CrRh3Zn2 (P4/mmm)

The starting structure is a calculated one from the Alexandria database (agm005717971).

The geometry is from PBEsol (VASP, 500 eV cutoff) under symmetry constraints. Single-point runs followed with r2SCAN (VASP) and SCAN+rVV10 (VASP). Values from the machine-learned potential MACE-MPA-0 follow a separate relaxation.

Computing times, on virtual CPUs of a shared Intel Xeon server
Method | k-points | One run
PBEsol (VASP) | 12×12×4 | not given
r2SCAN (VASP) | 12×12×4 | not given
SCAN+rVV10 (VASP) | 12×12×4 | not given
MACE-MPA-0 | n/a | under 1 s on 1 CPU
PBEsol+DMFT (w2dynamics) | 12×12×4 | 10 min on 8 CPUs
One run is the wall time to compute the 6-atom cell from scratch, at fixed geometry with those k-points, plus any analysis of its bands, orbitals and charges, which differs between methods. DMFT's k-points and times are for primitive cells, which can have fewer atoms, and one run covers its bands and all the iterations of its loop.

SCAN+rVV10 is the meta-GGA SCAN with nonlocal correlation for dispersion forces. The density of states is a broadened average over interpolated bands, and can be 20% or more from the value at the Fermi level itself. Bulk CrRh3Zn2 was computed with parallel spins. At its relaxed geometry under PBEsol, one antiparallel start ends about 30 meV per magnetic atom higher, and no other order was tried.

data_CrRh3Zn2
_symmetry_space_group_name_H-M 'P4/mmm'
_symmetry_Int_Tables_number 123
_cell_length_a 2.964
_cell_length_b 2.964
_cell_length_c 8.957
_cell_angle_alpha 90
_cell_angle_beta 90
_cell_angle_gamma 90
loop_
_atom_site_label
_atom_site_fract_x
_atom_site_fract_y
_atom_site_fract_z
Cr1 0 0 0
Zn1 0 0 0.3357
Rh1 0.5 0.5 0.5
Rh2 0.5 0.5 0.1622

Property | Method and value
Formation energy (eV/atom) | PBEsol gives −0.251, MACE-MPA-0 gives −0.278
Spin moment per atom (μB) | PBEsol gives 0.36, r2SCAN gives 0.41, SCAN+rVV10 gives 0.40
Volume per atom (Å³) | PBEsol gives 13.12, MACE-MPA-0 gives 13.78
Bulk modulus (GPa) | MACE-MPA-0 gives 168
Density of states within 0.4 eV of E_F (states/eV per atom) | PBEsol gives 0.79, r2SCAN gives 0.62, SCAN+rVV10 gives 0.57

It has no band gap in PBEsol, and the states at the Fermi level are mainly Rh d and Cr d. In Quantum ESPRESSO, PBEsol converged to another spin state. Dynamical mean-field theory (PBEsol+DMFT in w2dynamics; U = 4.5 eV and J = 0.7 eV on Cr d; U = 4.5 eV and J = 0.67 eV on Rh d) describes the paramagnet at 600 K. Such results depend on U and J. The paramagnet is a bad metal, in which d electrons of Cr scatter too strongly to form quasiparticles, so it has no mass enhancement. It has unscreened d moments of up to 2.4 μB.

At 0 K, MACE-MPA-0 finds no imaginary vibration in a supercell of 24 atoms.